Relaxed structures from a DFT study of Mg on Ta's site in Ta3N5 (Cmcm)

They can include metastable forms and reference structures, such as a clean host or a free molecule. Learned potentials proposed many of the starting structures, and made any amorphous part.

A periodic cell (MgN50Ta29, charge +1), relaxed in r2SCAN:
80
Lattice="0 -10.2616 0 0 0 10.2984 -9.6807 -5.1308 0" pbc="T T T"
Ta -7.706 -11.662 0.608
Ta -3.875 -11.628 0.64
Ta -5.817 -6.498 0.642
Ta -1.986 -6.53 0.614
N -0.011 -7.095 0.732
Ta -0.006 -1.363 0.671
N -5.806 -12.244 0.775
N -7.762 -7.1 0.768
N -3.895 -7.116 0.768
N -1.942 -1.973 0.77
N -7.728 -9.814 1.24
N -3.879 -9.79 1.247
N -0.005 -9.771 1.217
N -5.824 -4.657 1.246
N -1.999 -4.686 1.24
Ta -7.682 -8.321 2.546
Ta -0.023 -8.15 2.476
N -0.012 -2.558 2.487
N -7.751 -12.699 2.573
Ta -3.892 -8.263 2.592
N -5.807 -7.592 2.564
N -1.955 -7.57 2.562
Ta -2.04 -3.193 2.55
Ta -5.833 -3.133 2.592
N -3.9 -2.463 2.57
N -0.043 -9.99 3.812
N -3.879 -9.782 3.946
N -5.833 -4.651 3.946
N -7.712 -9.781 3.964
N -1.963 -4.655 3.961
N -0.011 -7.113 4.314
Ta -0.012 -1.727 4.344
N -5.814 -12.228 4.379
N -7.729 -7.105 4.351
N -3.888 -7.096 4.372
N -1.979 -1.982 4.361
Ta -7.76 -11.67 4.563
Ta -3.898 -11.629 4.553
Ta -5.803 -6.499 4.562
Ta -1.935 -6.542 4.574
N -0.014 -10.088 5.077
Ta -7.727 -8.899 5.785
Ta -3.858 -8.877 5.789
Ta -1.976 -3.767 5.781
Ta -5.84 -3.748 5.789
N -5.824 -8.285 5.936
N -3.875 -3.162 5.936
Mg -9.675 -13.501 5.986
N -7.683 -13.331 5.961
N -2.015 -8.206 5.964
N -0.007 -3.021 5.963
N -7.822 -10.715 6.409
N -3.864 -10.748 6.387
N -5.836 -5.615 6.39
N -1.902 -5.587 6.406
Ta -7.705 -12.268 7.736
Ta -3.877 -12.27 7.745
Ta -5.811 -7.142 7.746
Ta -1.978 -7.144 7.736
N -5.782 -12.967 7.776
N -7.743 -7.845 7.781
N -3.918 -7.836 7.783
N -1.956 -2.708 7.774
N -0.008 -7.674 7.885
Ta -0.006 -2.171 7.957
N -0.009 -0.497 8.971
N -3.882 -10.753 9.095
N -7.642 -10.742 9.096
N -5.82 -5.622 9.094
N -2.038 -5.615 9.095
N -7.742 -13.43 9.564
Ta -0.015 -8.857 9.608
N -5.811 -8.296 9.582
N -1.956 -8.31 9.559
N -3.893 -3.165 9.579
N -0.012 -3.23 9.579
Ta -7.683 -8.915 9.7
Ta -3.888 -8.901 9.692
Ta -5.823 -3.774 9.69
Ta -2.029 -3.789 9.702

A periodic cell (MgN50Ta29, charge +1), relaxed in HSE06:
80
Lattice="0 -10.2616 0 0 0 10.2984 -9.6807 -5.1308 0" pbc="T T T"
Ta -7.694 -11.646 0.591
Ta -3.859 -11.624 0.639
Ta -9.67 -6.762 0.555
Ta -5.8 -6.494 0.631
Ta -1.969 -6.514 0.594
N -9.677 -12.348 0.687
N -5.795 -12.236 0.762
N -7.721 -7.096 0.809
N -3.874 -7.111 0.763
N -1.947 -1.97 0.803
N -7.732 -9.803 1.211
N -3.875 -9.774 1.23
N -1.945 -4.671 1.211
N -5.801 -4.642 1.228
N -9.676 -15.171 1.968
N -7.727 -12.649 2.575
Ta -7.738 -8.297 2.587
Ta -3.904 -8.236 2.584
Ta -0.001 -8.016 2.604
N -9.677 -7.727 2.554
N -5.794 -7.573 2.574
N -1.943 -7.501 2.575
Ta -1.95 -3.167 2.587
Ta -5.785 -3.107 2.586
N -3.877 -2.443 2.576
N -9.677 -15.153 3.204
N -3.854 -9.772 3.931
N -5.806 -4.641 3.934
N -7.696 -9.794 3.967
N -1.968 -4.663 3.965
N -9.676 -12.237 4.39
N -5.787 -12.235 4.381
N -7.731 -7.093 4.354
N -3.884 -7.107 4.379
N -1.938 -1.968 4.36
Ta -3.861 -11.616 4.539
Ta -5.806 -6.487 4.543
Ta -7.722 -11.679 4.584
Ta -1.947 -6.548 4.579
Ta -9.674 -6.73 4.687
Ta -7.691 -8.92 5.765
Ta -3.861 -8.874 5.766
Ta -1.977 -3.787 5.763
Ta -5.803 -3.74 5.769
Mg -9.674 -13.885 5.936
N -7.663 -13.351 5.943
N -9.672 -8.313 5.895
N -5.813 -8.265 5.929
N -2.004 -8.219 5.944
N -3.851 -3.137 5.931
N -9.67 -5.652 6.269
N -7.692 -10.729 6.404
N -3.851 -10.734 6.367
N -5.818 -5.602 6.368
N -1.983 -5.597 6.402
Ta -7.634 -12.285 7.684
Ta -3.816 -12.237 7.731
N -7.783 -7.782 7.747
Ta -2.025 -7.152 7.684
Ta -5.84 -7.11 7.728
Ta -9.667 -6.98 7.697
N -1.881 -2.646 7.748
N -9.676 -12.868 7.803
N -5.742 -12.936 7.753
N -3.924 -7.813 7.757
N -7.682 -10.741 9.08
N -3.862 -10.737 9.098
N -5.793 -5.607 9.093
N -1.986 -5.611 9.08
N -9.674 -5.547 9.257
Ta 0 -8.703 9.45
N -7.701 -13.425 9.53
N -5.824 -8.273 9.549
N -1.968 -8.295 9.529
N -3.848 -3.147 9.549
N -9.673 -8.284 9.601
Ta -7.708 -8.919 9.671
Ta -3.897 -8.89 9.69
Ta -5.781 -3.762 9.689
Ta -1.972 -3.786 9.67

A periodic cell (MgN50Ta29, net moment 1 μB), relaxed in HSE06:
80
Lattice="0 -10.2616 0 0 0 10.2984 -9.6807 -5.1308 0" pbc="T T T"
Ta -7.7 -11.651 0.599
Ta -3.852 -11.629 0.638
Ta -9.67 -6.663 0.599
Ta -5.808 -6.501 0.631
Ta -1.961 -6.52 0.602
N -9.676 -12.369 0.696
N -5.793 -12.235 0.761
N -7.726 -7.117 0.8
N -3.876 -7.109 0.763
N -1.943 -1.989 0.794
N -7.747 -9.81 1.219
N -3.876 -9.776 1.23
N -1.932 -4.678 1.218
N -5.8 -4.646 1.226
N -9.675 -15.181 1.904
N -7.725 -12.645 2.576
Ta -7.751 -8.298 2.588
Ta -3.897 -8.239 2.587
Ta -0.002 -8.104 2.6
N -9.678 -7.731 2.552
N -5.797 -7.573 2.576
N -1.945 -7.504 2.577
Ta -1.938 -3.167 2.587
Ta -5.794 -3.108 2.586
N -3.874 -2.439 2.576
N -9.674 -15.164 3.249
N -3.86 -9.775 3.935
N -5.803 -4.642 3.934
N -7.718 -9.801 3.962
N -1.947 -4.669 3.96
N -9.677 -12.278 4.394
N -5.787 -12.236 4.384
N -7.736 -7.106 4.362
N -3.885 -7.104 4.381
N -1.933 -1.979 4.366
Ta -3.856 -11.624 4.541
Ta -5.811 -6.49 4.545
Ta -7.737 -11.688 4.577
Ta -9.673 -6.607 4.636
Ta -1.933 -6.556 4.574
Ta -7.719 -8.909 5.755
Ta -3.863 -8.872 5.767
Ta -1.949 -3.775 5.751
Ta -5.801 -3.741 5.769
Mg -9.673 -13.88 5.923
N -7.659 -13.355 5.948
N -9.672 -8.277 5.893
N -5.819 -8.267 5.931
N -2.007 -8.221 5.95
N -3.845 -3.139 5.931
N -9.67 -5.637 6.277
N -7.715 -10.726 6.399
N -3.848 -10.734 6.368
N -5.821 -5.604 6.37
N -1.958 -5.594 6.397
Ta -7.642 -12.277 7.685
Ta -3.815 -12.246 7.73
N -7.781 -7.787 7.745
Ta -5.839 -7.119 7.729
Ta -2.016 -7.145 7.684
Ta -9.666 -7.008 7.692
N -1.883 -2.65 7.746
N -9.675 -12.87 7.804
N -5.745 -12.933 7.752
N -3.922 -7.808 7.759
N -7.702 -10.739 9.086
N -3.86 -10.738 9.095
N -5.796 -5.608 9.093
N -1.965 -5.609 9.086
N -9.674 -5.534 9.248
N -7.697 -13.424 9.527
Ta -0.001 -8.706 9.46
N -5.829 -8.277 9.547
N -1.972 -8.293 9.526
N -3.842 -3.149 9.546
N -9.673 -8.256 9.598
Ta -7.736 -8.908 9.684
Ta -3.9 -8.89 9.69
Ta -5.778 -3.76 9.689
Ta -1.943 -3.776 9.682

A periodic cell (MgN50Ta29, charge -1), relaxed in HSE06:
80
Lattice="0 -10.2616 0 0 0 10.2984 -9.6807 -5.1308 0" pbc="T T T"
Ta -7.662 -11.6 0.57
Ta -3.846 -11.621 0.596
Ta -9.678 -6.487 0.625
Ta -5.829 -6.491 0.598
Ta -2.013 -6.467 0.578
N -5.782 -12.218 0.739
N -3.902 -7.088 0.735
N -0.002 -7.033 0.746
N -7.761 -7.09 0.767
N -1.925 -1.96 0.768
N -7.718 -9.774 1.191
N -3.889 -9.775 1.202
N -5.8 -4.643 1.2
N -1.978 -4.642 1.192
N -0.003 -9.761 1.358
Ta -0.012 -8.088 2.378
N -7.72 -12.698 2.528
N -5.805 -7.581 2.526
N -1.97 -7.562 2.522
N -0.004 -2.514 2.542
N -3.885 -2.447 2.532
Ta -7.712 -8.3 2.551
Ta -3.892 -8.263 2.552
Ta -1.994 -3.165 2.551
Ta -5.818 -3.132 2.556
N -7.698 -9.825 3.923
N -3.856 -9.79 3.912
N -5.821 -4.658 3.913
N -1.976 -4.695 3.921
N -7.689 -7.192 4.347
N -3.885 -7.125 4.35
N -0.003 -7.137 4.274
N -5.799 -12.256 4.356
N -1.992 -2.064 4.351
Ta -7.762 -11.703 4.544
Ta -3.876 -11.641 4.524
Ta -9.677 -6.873 4.498
Ta -1.92 -6.571 4.545
Ta -5.802 -6.507 4.532
N -0.004 -10.197 4.934
Ta -7.688 -8.945 5.743
Ta -3.838 -8.878 5.746
Ta -1.982 -3.811 5.737
Ta -5.833 -3.744 5.751
Mg -9.678 -13.69 5.946
N -9.674 -8.403 5.908
N -5.785 -8.288 5.917
N -3.882 -3.161 5.921
N -7.67 -13.331 5.951
N -2.005 -8.198 5.954
N -9.677 -5.673 6.219
N -3.853 -10.747 6.344
N -5.824 -5.616 6.345
N -7.732 -10.754 6.375
N -1.944 -5.621 6.373
Ta -9.667 -6.993 7.603
Ta -7.701 -12.284 7.715
Ta -3.838 -12.254 7.705
N -7.736 -7.801 7.707
Ta -1.955 -7.151 7.716
Ta -5.816 -7.124 7.71
N -1.928 -2.666 7.709
N -5.77 -12.962 7.753
N -3.899 -7.833 7.761
N -9.676 -12.857 7.871
N -7.714 -10.714 9.064
N -3.866 -10.723 9.062
N -9.677 -5.558 9.107
N -5.803 -5.592 9.061
N -1.954 -5.583 9.065
N -5.832 -8.26 9.536
N -9.678 -8.227 9.529
N -3.845 -3.13 9.535
N -7.722 -13.405 9.562
Ta -7.775 -8.85 9.628
Ta -0.005 -8.824 9.626
N -1.952 -8.277 9.562
Ta -1.912 -3.72 9.627
Ta -3.901 -8.871 9.651
Ta -5.785 -3.742 9.653

A periodic cell (MgN50Ta29, charge -3), relaxed in HSE06:
80
Lattice="0 -10.2616 0 0 0 10.2984 -9.6807 -5.1308 0" pbc="T T T"
Ta -7.752 -11.642 0.611
Ta -3.862 -11.64 0.619
Ta -9.677 -6.493 0.607
Ta -5.81 -6.51 0.621
Ta -1.918 -6.513 0.612
N 0 -7.094 0.736
N -5.803 -12.245 0.762
N -7.746 -7.102 0.765
N -3.878 -7.114 0.762
N -1.937 -1.971 0.767
N -7.749 -9.792 1.224
N -3.894 -9.787 1.221
N -0.001 -9.775 1.175
N -5.795 -4.656 1.222
N -1.939 -4.661 1.223
N -0.003 -2.488 2.547
N -7.734 -12.712 2.567
Ta -7.774 -8.26 2.583
Ta -0.012 -8.29 2.626
Ta -3.89 -8.248 2.574
N -5.817 -7.566 2.563
N -1.95 -7.587 2.568
Ta -5.814 -3.116 2.579
Ta -1.931 -3.13 2.584
N -3.866 -2.431 2.564
N -0.001 -9.802 3.824
N -7.709 -9.784 3.937
N -3.873 -9.779 3.931
N -1.972 -4.655 3.935
N -5.802 -4.648 3.931
N -0.001 -7.015 4.316
N -5.79 -12.238 4.363
N -7.75 -7.096 4.371
N -3.892 -7.103 4.36
N -1.933 -1.97 4.375
Ta -3.856 -11.631 4.541
Ta -5.822 -6.498 4.542
Ta -7.766 -11.679 4.559
Ta -1.915 -6.547 4.561
Ta -9.679 -6.408 4.567
Ta -7.747 -8.904 5.746
Ta -1.927 -3.771 5.744
Mg -9.679 -13.99 5.793
Ta -3.849 -8.863 5.764
Ta -5.828 -3.73 5.768
N -7.686 -13.35 5.918
N -9.676 -8.386 5.92
N -5.805 -8.264 5.914
N -1.993 -8.219 5.921
N -3.866 -3.135 5.915
N -7.718 -10.733 6.382
N -3.857 -10.735 6.368
N -9.675 -5.708 6.371
N -5.823 -5.603 6.368
N -1.952 -5.602 6.381
N -5.778 -12.97 7.746
Ta -7.752 -12.298 7.693
Ta -3.85 -12.276 7.718
N -7.737 -7.838 7.734
Ta -1.905 -7.169 7.694
Ta -9.671 -7.122 7.654
Ta -5.809 -7.146 7.72
N -1.935 -2.703 7.731
N -9.676 -12.864 7.816
N -3.897 -7.838 7.753
N -7.717 -10.744 9.086
N -3.873 -10.741 9.079
N -9.676 -5.62 9.076
N -5.798 -5.611 9.08
N -1.956 -5.613 9.086
N -7.724 -13.429 9.536
N -5.817 -8.279 9.548
N -1.951 -8.3 9.535
N -3.86 -3.147 9.546
Ta -0.003 -8.885 9.645
N -9.679 -8.31 9.564
Ta -7.765 -8.897 9.677
Ta -3.886 -8.886 9.677
Ta -5.802 -3.756 9.68
Ta -1.923 -3.768 9.677

A periodic cell (MgN50Ta29, charge -2, net moment 1 μB), relaxed in HSE06:
80
Lattice="0 -10.2616 0 0 0 10.2984 -9.6807 -5.1308 0" pbc="T T T"
Ta -7.726 -11.628 0.6
Ta -3.856 -11.63 0.616
Ta -9.677 -6.498 0.618
Ta -5.815 -6.501 0.617
Ta -1.944 -6.5 0.603
N 0 -7.089 0.734
N -5.794 -12.236 0.757
N -7.749 -7.1 0.772
N -3.886 -7.106 0.756
N -1.933 -1.968 0.771
N -7.747 -9.784 1.216
N -3.888 -9.779 1.222
N -0.003 -9.778 1.243
N -1.941 -4.654 1.213
N -5.8 -4.648 1.22
N -0.003 -2.498 2.546
N -7.727 -12.676 2.557
Ta -7.765 -8.268 2.577
Ta -3.893 -8.245 2.57
Ta -0.01 -8.202 2.563
N -5.815 -7.57 2.563
N -1.956 -7.546 2.557
Ta -5.812 -3.113 2.573
Ta -1.938 -3.136 2.576
N -3.869 -2.435 2.567
N -9.678 -14.973 3.726
N -7.735 -9.8 3.94
N -3.866 -9.779 3.928
N -1.941 -4.667 3.935
N -5.807 -4.648 3.929
N -0.002 -7.123 4.336
N -5.794 -12.238 4.37
N -7.745 -7.115 4.369
N -3.888 -7.103 4.367
N -1.935 -1.987 4.373
Ta -3.856 -11.63 4.539
Ta -5.821 -6.497 4.543
Ta -7.755 -11.692 4.56
Ta -1.928 -6.556 4.561
Ta -9.677 -6.505 4.588
Ta -7.739 -8.913 5.745
Ta -1.932 -3.783 5.743
Ta -3.853 -8.872 5.764
Ta -5.821 -3.737 5.767
Mg -9.679 -13.938 5.861
N -7.679 -13.356 5.933
N -9.675 -8.349 5.907
N -5.808 -8.271 5.917
N -1.998 -8.222 5.935
N -3.861 -3.143 5.918
N -9.675 -5.682 6.309
N -7.737 -10.74 6.382
N -3.856 -10.74 6.365
N -5.821 -5.608 6.366
N -1.938 -5.609 6.382
N -5.774 -12.964 7.748
Ta -7.734 -12.299 7.697
Ta -3.845 -12.271 7.717
N -7.747 -7.82 7.729
Ta -1.923 -7.168 7.701
Ta -9.669 -7.093 7.673
Ta -5.813 -7.141 7.719
N -1.921 -2.684 7.725
N -9.676 -12.883 7.841
N -3.898 -7.835 7.755
N -7.719 -10.735 9.078
N -3.868 -10.737 9.079
N -9.674 -5.596 9.087
N -5.801 -5.606 9.079
N -1.953 -5.603 9.079
N -7.72 -13.418 9.546
N -9.678 -8.274 9.549
N -5.824 -8.274 9.545
N -1.953 -8.29 9.546
N -3.853 -3.144 9.543
Ta -7.761 -8.889 9.669
Ta -3.89 -8.882 9.675
Ta -0.002 -8.856 9.651
Ta -5.796 -3.753 9.677
Ta -1.926 -3.758 9.668

A periodic cell (MgN50Ta29, charge +1), relaxed in DD-RSH-CAM:
80
Lattice="0 -10.2616 0 0 0 10.2984 -9.6807 -5.1308 0" pbc="T T T"
Ta -7.694 -11.646 0.591
Ta -3.859 -11.624 0.641
Ta -9.67 -6.764 0.554
Ta -5.8 -6.494 0.632
Ta -1.969 -6.514 0.595
N -9.677 -12.354 0.685
N -5.796 -12.237 0.763
N -7.72 -7.095 0.812
N -3.873 -7.112 0.765
N -1.948 -1.97 0.805
N -7.732 -9.804 1.211
N -3.876 -9.775 1.23
N -1.945 -4.672 1.211
N -5.801 -4.643 1.228
N -9.676 -15.173 1.972
N -7.728 -12.649 2.576
Ta -7.739 -8.299 2.586
Ta -3.905 -8.238 2.584
Ta -0.001 -8.022 2.604
N -9.678 -7.729 2.552
N -5.793 -7.576 2.573
N -1.942 -7.499 2.576
Ta -1.95 -3.169 2.586
Ta -5.785 -3.109 2.586
N -3.878 -2.446 2.576
N -9.677 -15.155 3.199
N -3.854 -9.773 3.931
N -5.805 -4.642 3.934
N -7.697 -9.796 3.968
N -1.966 -4.665 3.966
N -9.676 -12.246 4.394
N -5.787 -12.236 4.38
N -7.731 -7.094 4.351
N -3.884 -7.109 4.377
N -1.939 -1.969 4.357
Ta -3.861 -11.617 4.538
Ta -5.807 -6.488 4.542
Ta -7.723 -11.681 4.583
Ta -1.946 -6.55 4.578
Ta -9.674 -6.732 4.689
Ta -7.691 -8.922 5.765
Ta -3.862 -8.874 5.765
Ta -1.977 -3.789 5.762
Ta -5.801 -3.74 5.769
Mg -9.673 -13.88 5.944
N -7.661 -13.351 5.946
N -9.671 -8.31 5.895
N -5.814 -8.264 5.931
N -2.006 -8.218 5.947
N -3.849 -3.136 5.933
N -9.67 -5.647 6.266
N -7.694 -10.729 6.404
N -3.85 -10.734 6.366
N -5.819 -5.6 6.366
N -1.982 -5.597 6.402
Ta -7.63 -12.283 7.684
Ta -3.813 -12.233 7.732
N -7.785 -7.779 7.748
Ta -5.841 -7.107 7.728
Ta -2.028 -7.149 7.684
Ta -9.667 -6.975 7.695
N -1.878 -2.643 7.749
N -9.676 -12.869 7.8
N -5.74 -12.931 7.753
N -3.926 -7.809 7.757
N -7.681 -10.74 9.081
N -3.861 -10.736 9.099
N -5.793 -5.606 9.093
N -1.987 -5.61 9.08
N -9.674 -5.546 9.258
Ta -0.001 -8.701 9.446
N -7.699 -13.424 9.526
N -5.824 -8.271 9.548
N -1.969 -8.294 9.526
N -3.848 -3.146 9.547
N -9.673 -8.283 9.603
Ta -7.708 -8.919 9.671
Ta -3.897 -8.888 9.688
Ta -5.781 -3.761 9.688
Ta -1.973 -3.787 9.669

A periodic cell (MgN50Ta29, net moment 1 μB), relaxed in DD-RSH-CAM:
80
Lattice="0 -10.2616 0 0 0 10.2984 -9.6807 -5.1308 0" pbc="T T T"
Ta -7.7 -11.652 0.6
Ta -3.852 -11.629 0.64
Ta -9.669 -6.665 0.597
Ta -5.808 -6.502 0.633
Ta -1.961 -6.521 0.604
N -9.677 -12.374 0.694
N -5.793 -12.236 0.762
N -7.726 -7.117 0.802
N -3.876 -7.11 0.765
N -1.944 -1.989 0.796
N -7.746 -9.811 1.219
N -3.877 -9.777 1.23
N -1.933 -4.679 1.218
N -5.8 -4.646 1.226
N -9.675 -15.185 1.908
N -9.678 -7.737 2.549
N -7.727 -12.645 2.577
Ta -7.753 -8.3 2.588
Ta -3.898 -8.241 2.587
Ta -0.003 -8.109 2.6
N -5.796 -7.576 2.575
N -1.944 -7.503 2.577
Ta -1.937 -3.169 2.587
Ta -5.794 -3.111 2.586
N -3.875 -2.441 2.576
N -9.674 -15.168 3.245
N -3.86 -9.776 3.935
N -5.802 -4.643 3.934
N -7.719 -9.803 3.963
N -1.945 -4.671 3.961
N -9.677 -12.287 4.399
N -5.787 -12.238 4.383
N -7.736 -7.107 4.359
N -3.885 -7.106 4.38
N -1.933 -1.979 4.364
Ta -3.855 -11.625 4.539
Ta -5.812 -6.49 4.544
Ta -7.737 -11.69 4.576
Ta -9.673 -6.606 4.636
Ta -1.933 -6.559 4.573
Ta -7.719 -8.91 5.754
Ta -3.865 -8.871 5.767
Ta -1.949 -3.776 5.751
Ta -5.799 -3.741 5.769
Mg -9.673 -13.876 5.931
N -9.672 -8.271 5.893
N -5.821 -8.266 5.933
N -3.843 -3.139 5.933
N -7.657 -13.354 5.951
N -2.009 -8.22 5.952
N -9.67 -5.633 6.275
N -7.717 -10.726 6.399
N -3.848 -10.733 6.367
N -5.821 -5.603 6.369
N -1.956 -5.593 6.398
Ta -7.638 -12.275 7.685
Ta -3.813 -12.242 7.73
N -7.783 -7.784 7.747
Ta -5.84 -7.115 7.729
Ta -2.019 -7.142 7.684
Ta -9.666 -7.003 7.692
N -1.881 -2.646 7.747
N -9.675 -12.871 7.8
N -5.742 -12.928 7.752
N -3.924 -7.804 7.76
N -7.701 -10.738 9.086
N -3.859 -10.737 9.095
N -5.796 -5.606 9.094
N -1.965 -5.608 9.087
N -9.674 -5.532 9.249
N -7.695 -13.422 9.524
Ta -0.001 -8.703 9.456
N -5.83 -8.276 9.545
N -1.974 -8.292 9.523
N -3.841 -3.147 9.544
N -9.673 -8.255 9.601
Ta -7.736 -8.909 9.684
Ta -3.901 -8.89 9.689
Ta -5.779 -3.759 9.687
Ta -1.944 -3.776 9.681

A periodic cell (MgN50Ta29, charge -1), relaxed in DD-RSH-CAM:
80
Lattice="0 -10.2616 0 0 0 10.2984 -9.6807 -5.1308 0" pbc="T T T"
Ta -7.655 -11.598 0.568
Ta -3.842 -11.618 0.596
Ta -9.676 -6.483 0.629
Ta -5.829 -6.488 0.598
Ta -2.018 -6.466 0.575
N -5.779 -12.218 0.739
N -3.903 -7.088 0.735
N 0 -7.033 0.74
N -7.76 -7.09 0.769
N -1.922 -1.959 0.77
N -7.715 -9.775 1.191
N -3.885 -9.773 1.201
N -5.802 -4.642 1.2
N -1.978 -4.643 1.193
N 0 -9.755 1.355
Ta -0.01 -8.083 2.37
N -7.715 -12.698 2.526
N -5.802 -7.582 2.523
N -1.969 -7.562 2.519
N 0 -2.513 2.549
N -3.882 -2.448 2.53
Ta -7.706 -8.301 2.551
Ta -3.891 -8.265 2.552
Ta -1.994 -3.166 2.552
Ta -5.814 -3.135 2.556
N -7.697 -9.827 3.925
N -3.853 -9.793 3.912
N -5.822 -4.661 3.913
N -1.975 -4.695 3.923
N -7.69 -7.195 4.347
N -3.885 -7.126 4.346
N -0.003 -7.137 4.27
N -5.798 -12.256 4.352
N -1.99 -2.066 4.352
Ta -7.762 -11.706 4.542
Ta -3.875 -11.643 4.524
Ta -9.676 -6.874 4.511
Ta -1.92 -6.573 4.542
Ta -5.803 -6.51 4.531
N -0.003 -10.204 4.963
Ta -7.686 -8.944 5.744
Ta -3.84 -8.877 5.744
Ta -1.988 -3.812 5.739
Ta -5.834 -3.741 5.749
Mg -9.679 -13.683 5.94
N -9.676 -8.409 5.913
N -5.785 -8.288 5.918
N -3.884 -3.16 5.923
N -7.667 -13.328 5.95
N -2.01 -8.195 5.953
N -9.677 -5.684 6.241
N -3.853 -10.747 6.341
N -5.827 -5.614 6.342
N -7.739 -10.752 6.373
N -1.941 -5.621 6.372
Ta -9.67 -7.001 7.609
Ta -7.7 -12.282 7.71
Ta -3.837 -12.252 7.704
N -7.737 -7.804 7.71
Ta -5.821 -7.123 7.708
Ta -1.96 -7.149 7.712
N -1.933 -2.669 7.713
N -5.771 -12.959 7.754
N -3.902 -7.83 7.761
N -9.678 -12.856 7.864
N -7.711 -10.712 9.063
N -3.864 -10.722 9.062
N -9.678 -5.559 9.113
N -5.807 -5.592 9.06
N -1.96 -5.581 9.064
N -5.832 -8.257 9.537
N -9.679 -8.231 9.535
N -3.846 -3.126 9.536
N -7.72 -13.402 9.556
Ta -3.904 -8.873 9.648
Ta -7.776 -8.848 9.628
Ta -0.006 -8.821 9.608
N -1.954 -8.274 9.557
Ta -1.914 -3.719 9.628
Ta -5.784 -3.745 9.65

A periodic cell (MgN50Ta29, charge -3), relaxed in DD-RSH-CAM:
80
Lattice="0 -10.2616 0 0 0 10.2984 -9.6807 -5.1308 0" pbc="T T T"
Ta -7.751 -11.642 0.612
Ta -3.862 -11.641 0.62
Ta -9.677 -6.493 0.609
Ta -5.809 -6.511 0.622
Ta -1.917 -6.513 0.613
N 0 -7.095 0.736
N -5.803 -12.246 0.764
N -7.747 -7.103 0.767
N -3.878 -7.115 0.763
N -1.936 -1.972 0.768
N -7.75 -9.793 1.224
N -3.893 -9.788 1.221
N -0.001 -9.774 1.174
N -5.795 -4.657 1.221
N -1.939 -4.662 1.222
N -0.003 -2.491 2.548
N -7.734 -12.714 2.567
Ta -7.775 -8.263 2.583
Ta -3.891 -8.251 2.574
Ta -0.013 -8.292 2.626
N -5.817 -7.568 2.562
N -1.95 -7.589 2.567
Ta -5.815 -3.119 2.579
Ta -1.931 -3.132 2.585
N -3.866 -2.433 2.564
N -0.001 -9.801 3.826
N -7.71 -9.786 3.938
N -3.872 -9.78 3.932
N -1.971 -4.656 3.936
N -5.802 -4.649 3.931
N -0.001 -7.017 4.317
N -5.79 -12.239 4.362
N -7.75 -7.097 4.369
N -3.893 -7.104 4.359
N -1.933 -1.972 4.374
Ta -3.856 -11.631 4.54
Ta -5.822 -6.499 4.542
Ta -7.766 -11.679 4.558
Ta -1.915 -6.547 4.561
Ta -9.679 -6.407 4.567
Ta -7.748 -8.905 5.747
Ta -1.927 -3.771 5.745
Mg -9.679 -13.99 5.793
Ta -3.85 -8.863 5.765
Ta -5.827 -3.73 5.769
N -7.686 -13.35 5.919
N -9.676 -8.383 5.922
N -5.805 -8.263 5.915
N -1.992 -8.219 5.922
N -3.866 -3.134 5.916
N -7.719 -10.732 6.382
N -3.856 -10.734 6.367
N -9.675 -5.705 6.37
N -5.823 -5.602 6.367
N -1.951 -5.601 6.381
N -5.778 -12.968 7.745
Ta -7.752 -12.296 7.692
Ta -3.849 -12.274 7.718
N -7.737 -7.836 7.734
Ta -1.905 -7.167 7.693
Ta -9.671 -7.118 7.654
Ta -5.809 -7.144 7.72
N -1.934 -2.701 7.732
N -9.676 -12.863 7.814
N -3.897 -7.836 7.753
N -7.717 -10.743 9.086
N -3.873 -10.741 9.079
N -9.676 -5.619 9.076
N -5.798 -5.61 9.08
N -1.955 -5.613 9.086
N -7.724 -13.428 9.534
N -5.818 -8.278 9.546
N -1.951 -8.299 9.534
N -3.86 -3.146 9.545
Ta -0.003 -8.885 9.643
N -9.679 -8.309 9.564
Ta -7.766 -8.896 9.676
Ta -3.887 -8.886 9.676
Ta -5.802 -3.756 9.678
Ta -1.923 -3.768 9.675

A periodic cell (MgN50Ta29, charge -2, net moment 1 μB), relaxed in DD-RSH-CAM:
80
Lattice="0 -10.2616 0 0 0 10.2984 -9.6807 -5.1308 0" pbc="T T T"
Ta -7.725 -11.628 0.601
Ta -3.855 -11.63 0.617
Ta -9.677 -6.496 0.62
Ta -5.815 -6.501 0.619
Ta -1.944 -6.5 0.604
N 0 -7.09 0.733
N -5.794 -12.237 0.758
N -7.749 -7.1 0.774
N -3.886 -7.107 0.757
N -1.933 -1.969 0.773
N -7.747 -9.785 1.216
N -3.888 -9.78 1.221
N -0.003 -9.777 1.241
N -1.941 -4.654 1.213
N -5.8 -4.649 1.219
N -0.003 -2.5 2.546
N -7.727 -12.678 2.556
Ta -7.766 -8.271 2.577
Ta -3.894 -8.247 2.569
Ta -0.011 -8.205 2.561
N -5.815 -7.572 2.563
N -1.956 -7.547 2.557
Ta -5.812 -3.115 2.573
Ta -1.938 -3.139 2.576
N -3.869 -2.438 2.566
N -9.678 -14.973 3.73
N -7.736 -9.802 3.941
N -3.866 -9.781 3.929
N -1.94 -4.668 3.936
N -5.807 -4.649 3.929
N -0.002 -7.129 4.337
N -5.795 -12.239 4.369
N -7.745 -7.116 4.368
N -3.888 -7.105 4.366
N -1.935 -1.988 4.372
Ta -3.855 -11.631 4.538
Ta -5.821 -6.498 4.542
Ta -7.755 -11.694 4.559
Ta -1.928 -6.558 4.561
Ta -9.677 -6.506 4.59
Ta -7.74 -8.913 5.746
Ta -1.932 -3.783 5.744
Ta -3.853 -8.872 5.765
Ta -5.821 -3.737 5.768
Mg -9.68 -13.937 5.865
N -7.679 -13.356 5.934
N -9.675 -8.347 5.91
N -5.808 -8.27 5.919
N -1.998 -8.222 5.937
N -3.86 -3.142 5.919
N -9.675 -5.679 6.308
N -7.738 -10.739 6.381
N -3.856 -10.739 6.364
N -5.821 -5.607 6.365
N -1.937 -5.609 6.382
N -5.774 -12.961 7.748
Ta -7.733 -12.297 7.697
Ta -3.844 -12.269 7.717
N -7.748 -7.818 7.729
Ta -1.923 -7.165 7.701
Ta -9.669 -7.09 7.674
Ta -5.813 -7.138 7.719
N -1.921 -2.682 7.725
N -9.676 -12.881 7.839
N -3.899 -7.833 7.755
N -7.719 -10.734 9.078
N -3.867 -10.736 9.079
N -9.674 -5.595 9.087
N -5.801 -5.605 9.079
N -1.952 -5.602 9.08
N -7.72 -13.417 9.544
N -9.678 -8.273 9.549
N -5.824 -8.273 9.544
N -1.953 -8.289 9.544
N -3.852 -3.143 9.542
Ta -0.003 -8.855 9.647
Ta -7.762 -8.888 9.668
Ta -3.89 -8.882 9.673
Ta -5.796 -3.752 9.675
Ta -1.926 -3.757 9.667
